Monoclinic Co2InAs from first principles

This crystal was modelled from Co2InSb (P21; itself made from MnSi by substitution) by replacing Sb by As.

How was it computed?
The geometry is from PBEsol (GPAW, 650 eV cutoff) under symmetry constraints.

Computing times, on virtual CPUs of a shared Intel Xeon server
Method | k-points | One run
PBEsol (GPAW) | 7×7×7 | 2.2 min on 8 CPUs
r2SCAN (VASP) | 7×7×7 | not given
One run is the wall time to compute the 8-atom cell from scratch, at fixed geometry with those k-points, plus any analysis of its bands, orbitals and charges, which differs between methods.

The properties listed below are for a state with no moment on Co.

What does the calculation predict?
Property | PBEsol
Formation energy (eV/atom) | −0.026
Volume per atom (Å³) | 13.90

It has no band gap in PBEsol. The machine-learned potential MACE-MPA-0 has no result, as its cell changes shape by over a third as it relaxes.

Where are the atoms?
The crystal is monoclinic, P21 (No. 4), with a = 4.773 Å, b = 4.724 Å, c = 4.947 Å, β = 94.3°. Its sites are Co 2a (0.888, 0.132, 0.164), 2a (0.351, 0.378, 0.410); In 2a (0.660, 0.651, 0.079); As 2a (0.181, 0.839, 0.421).